Relaxed structures: ZrTiSnSe6

Sheets with different numbers of (001) layers were taken from layered ZrTiSnSe6, stacked as in the bulk. Indices refer to the conventional cell of the ordered crystal (Cm). Each sheet stands free in vacuum, and its atoms and in-plane lattice relaxed.

A sheet of ZrTiSnSe6 (Cm), 1 layer, relaxed in PBE+D3(BJ):
9
Lattice="3.7087 0 0 -1.8544 9.7097 0 0 0 16.2262" pbc="T T F"
Se 1.854 7.538 6.413
Se 1.854 1.232 6.692
Se 0 4.08 6.674
Zr 0 6.386 7.915
Sn 0 0.03 8.201
Ti 1.854 3.326 8.357
Se 1.854 5.443 9.661
Se 0 8.516 9.713
Se 0 2.288 9.789

A sheet of ZrTiSnSe6 (Cm), 2 layers, relaxed in PBE+D3(BJ):
18
Lattice="3.7027 0 0 -1.8514 9.712 0 0 0 22.1506" pbc="T T F"
Se 1.851 7.489 6.373
Se 1.851 1.245 6.617
Se 0 4.088 6.638
Zr 0 6.368 7.927
Sn 1.851 9.697 8.076
Ti 1.851 3.311 8.32
Se 0 8.547 9.643
Se 0 2.258 9.717
Se 1.851 5.416 9.654
Se 1.851 7.611 12.438
Se 1.851 1.29 12.647
Se 0 4.201 12.61
Zr 0 6.466 13.941
Sn 0 0.134 14.205
Ti 1.851 3.405 14.249
Se 0 2.392 15.73
Se 1.851 5.48 15.653
Se 0 8.609 15.711

A sheet of ZrTiSnSe6 (Cm), 2 layers, relaxed in r2SCAN+rVV10:
18
Lattice="3.7266 0 0 -1.8633 9.7671 0 0 0 22.1506" pbc="T T F"
Se 1.863 7.54 6.323
Se 1.863 1.193 6.546
Se 0 4.11 6.561
Zr 0 6.398 7.84
Sn 1.863 9.751 8.009
Ti 1.863 3.297 8.204
Se 1.863 5.41 9.538
Se 0 8.602 9.542
Se 0 2.246 9.602
Se 1.863 7.684 12.547
Se 0 4.247 12.729
Se 1.863 1.292 12.756
Zr 0 6.532 14.034
Sn 0 0.144 14.278
Ti 1.863 3.427 14.352
Se 1.863 5.522 15.72
Se 0 2.399 15.799
Se 0 8.712 15.773
